Orthorhombic SrNi2O4 from first principles

The starting structure is that of CaCo2O4 (Pnma), with Co replaced by Ni, and Ca replaced by Sr.

Method
VASP relaxed the atoms and the lattice in PBE+U, with PBE PAW potentials (O, Ni_pv, Sr_sv), a 520 eV cutoff, Gaussian smearing of 0.05 eV, U = 6.2 eV on Ni d and 3×7×2 k-points along the computed cell's own vectors. r2SCAN was run once at that geometry, with no U, from the same starting spins. The spins are collinear and spin–orbit coupling is left out, so no moment has an orbital part. An atom's moment is the part within a sphere round it, so the atoms' moments needn't add up to the cell's. In a test, such moments on V to Ni lay typically 0.2 to 0.4 μB from measured ordered moments. In a test, a search of spin orders like the one below ended with antiparallel spins for three in four known antiferromagnets, and with parallel ones for seven in eight ferromagnets.

Computing times, on virtual CPUs of a shared Intel Xeon server
Method | k-points | Work | Runs | Total CPU time
PBE+U (VASP) | 3×7×2 | 1 cell of 28 atoms, relaxed | 12 | 12 h
r2SCAN (VASP) | 3×7×2 | 1 cell of 28 atoms, fixed geometry | 1 | 89 min
A total includes any relaxation, mostly from another method's geometry, and further runs for band edges, spin states, other properties or references, whose cells and meshes can differ.

In a metal, r2SCAN tends to overstate moments. The PBE+U formation energy is against the pure elements, each relaxed by the same method but with no U on Ni. It includes the fitted corrections of Wang et al. (2021) that the Materials Project uses: −0.687 eV for each O and −2.541 eV for each Ni. In a test on known compounds, such values lay typically 0.05 eV per atom from measured enthalpies, and over 0.18 in one case of ten. It doesn't show whether the crystal is stable against other compounds.

Structure
The crystal is orthorhombic (Pnma). Its 28-atom cell in fractional coordinates:
a, b, c = 9.346, 3.082, 10.794 Å; α, β, γ = 90°, 90°, 90°
O 0.204 0.75 0.8516
O 0.796 0.25 0.1484
O 0.704 0.75 0.6484
O 0.296 0.25 0.3516
O 0.1118 0.75 0.5174
O 0.8882 0.25 0.4826
O 0.6118 0.75 0.9826
O 0.3882 0.25 0.0174
O 0.0268 0.75 0.2876
O 0.9732 0.25 0.7124
O 0.5268 0.75 0.2124
O 0.4732 0.25 0.7876
O 0.4291 0.75 0.5765
O 0.5709 0.25 0.4235
O 0.9291 0.75 0.9235
O 0.0709 0.25 0.0765
Ni 0.4375 0.75 0.3904
Ni 0.5625 0.25 0.6096
Ni 0.9375 0.75 0.1096
Ni 0.0625 0.25 0.8904
Ni 0.4185 0.75 0.9005
Ni 0.5815 0.25 0.0995
Ni 0.9185 0.75 0.5995
Ni 0.0815 0.25 0.4005
Sr 0.2569 0.75 0.159
Sr 0.7431 0.25 0.841
Sr 0.7569 0.75 0.341
Sr 0.2431 0.25 0.659

Spin moments in μB, in the same order of atoms:
PBE+U: −0.21 −0.21 −0.21 −0.21 −0.17 −0.17 −0.17 −0.17 −0.27 −0.27 −0.27 −0.27 −0.17 −0.17 −0.17 −0.17 1.52 1.52 1.52 1.52 1.44 1.44 1.44 1.44 0.01 0.01 0.01 0.01
r2SCAN: −0.08 −0.08 −0.08 −0.08 0.04 0.04 0.04 0.04 −0.13 −0.13 −0.13 −0.13 0.05 0.05 0.05 0.05 1.11 1.11 1.11 1.11 0.99 0.99 0.99 0.99 0.01 0.01 0.01 0.01

Results
Property | Method and value
Net spin moment of the 28-atom cell | PBE+U gives 8.00 μB, r2SCAN gives 8.00 μB
Formation energy | PBE+U gives −1.586 eV/atom
Volume | PBE+U gives 11.10 Å³ per atom

In PBE+U the state given has parallel spins, and no gap or one of under 0.1 eV. Its spins started with sizes of 1 μB on Ni. The crystal was first relaxed from a start with parallel spins, and two other patterns of signs were then tried at that geometry. The first state is the one given. The nearest other had antiparallel spins that cancel, and lay 103 meV per atom of Ni above it. An order that wasn't tried may lie lower. The relaxation kept the symmetry of the atoms and their starting spins. Any distortions of under 0.02 Å were then averaged out.